Relaxed structures: ZnS

Biaxial strain was applied to ZnS in the (10-10) plane. Positive strain is tensile. The atoms and the rest of the lattice relaxed, so that the only stress is the imposed one.

ZnS (P63mc), relaxed in PBEsol+D3 (SIESTA):
{"group": "P6_3mc", "cell": {"a": 3.776, "c": 6.178}, "sites": [["S", "2b", "1/3", "2/3", 0.3748], ["Zn", "2b", "1/3", "2/3", 0]]}

ZnS (P63mc), -1% biaxial strain in the (10-10) plane, relaxed in PBEsol (Quantum ESPRESSO):
{"group": "Cmc2_1", "cell": {"a": 3.741, "b": 6.602, "c": 6.14}, "sites": [["S", "4a", 0, 0.336, 0.6246], ["Zn", "4a", 0, 0.3332, 0.0006]]}

ZnS (P63mc), -1% biaxial strain in the (10-10) plane, relaxed in PBEsol+D3 (SIESTA):
{"group": "Cmc2_1", "cell": {"a": 3.738, "b": 6.602, "c": 6.116}, "sites": [["S", "4a", 0, 0.336, 0.6241], ["Zn", "4a", 0, 0.3335, 0.0011]]}

ZnS (P63mc), +1% biaxial strain in the (10-10) plane, relaxed in PBEsol (Quantum ESPRESSO):
{"group": "Cmc2_1", "cell": {"a": 3.817, "b": 6.491, "c": 6.264}, "sites": [["S", "4a", 0, 0.3308, 0.8737], ["Zn", "4a", 0, 0.3334, 0.5011]]}

ZnS (P63mc), +1% biaxial strain in the (10-10) plane, relaxed in PBEsol+D3 (SIESTA):
{"group": "Cmc2_1", "cell": {"a": 3.814, "b": 6.484, "c": 6.24}, "sites": [["S", "4a", 0, 0.3297, 0.626], ["Zn", "4a", 0, 0.3344, 0.9992]]}

ZnS (P63mc), +2% biaxial strain in the (10-10) plane, relaxed in PBEsol+D3 (SIESTA):
{"group": "Cmc2_1", "cell": {"a": 3.852, "b": 6.423, "c": 6.301}, "sites": [["S", "4a", 0, 0.3276, 0.8731], ["Zn", "4a", 0, 0.3335, 0.5017]]}

ZnS (P63mc), +2% biaxial strain in the (10-10) plane, other dimensions held, relaxed in PBEsol+D3 (SIESTA):
{"group": "Cmc2_1", "cell": {"a": 3.852, "b": 6.54, "c": 6.301}, "sites": [["S", "4a", 0, 0.3309, 0.8741], ["Zn", "4a", 0, 0.3329, 0.5007]]}
